Trigonal Ag3Cu3Al2 from first principles

The starting structure is that of Cu3Sn (Fm-3m), with Sn replaced by Al and half of the Cu replaced by Ag in one ordered arrangement.

PBEsol: plane-wave DFT (VASP), gave the structure
MACE-MPA-0: machine-learned potential, relaxed for itself

Computing times, on virtual CPUs of a shared server
Method | k-points | One run
PBEsol (VASP) | 9×9×9 | 4.2 min on 1 CPU
MACE-MPA-0 | n/a | under 1 s on 1 CPU
One run is the wall time to compute the 8-atom cell from scratch, at fixed geometry with those k-points, plus any analysis of its bands, orbitals and charges, which differs between methods.

A machine-learned potential finds that this structure, once disturbed, distorts and gains at least 14 meV per atom. The density of states is a broadened average over interpolated bands, and can be 20% or more from the value at the Fermi level itself. A review of the runs doubts the density of states, as the k-mesh, or the interpolation on it, may be too coarse.

{"space_group": "R-3m (No. 166, hexagonal axes)", "abc_angstrom": [4.303, 4.303, 21.187], "angles": [90, 90, 120], "sites": [["Al", "6c", 0, 0, 0.2426], ["Cu", "3a", 0, 0, 0], ["Cu", "6c", 0, 0, 0.1193], ["Ag", "6c", 0, 0, 0.3716], ["Ag", "3b", 0, 0, 0.5]]}

Formation energy (eV/atom): PBEsol gives −0.076, MACE-MPA-0 gives −0.048
Volume per atom (Å³): PBEsol gives 14.16, MACE-MPA-0 gives 14.86
Bulk modulus (GPa): MACE-MPA-0 gives 109
Density of states at E_F (states/eV per atom): PBEsol gives 0.28

It has no band gap in PBEsol.

At 0 K, MACE-MPA-0 finds it unstable, with imaginary vibration in a supercell of 32 atoms (down to 40i cm⁻¹).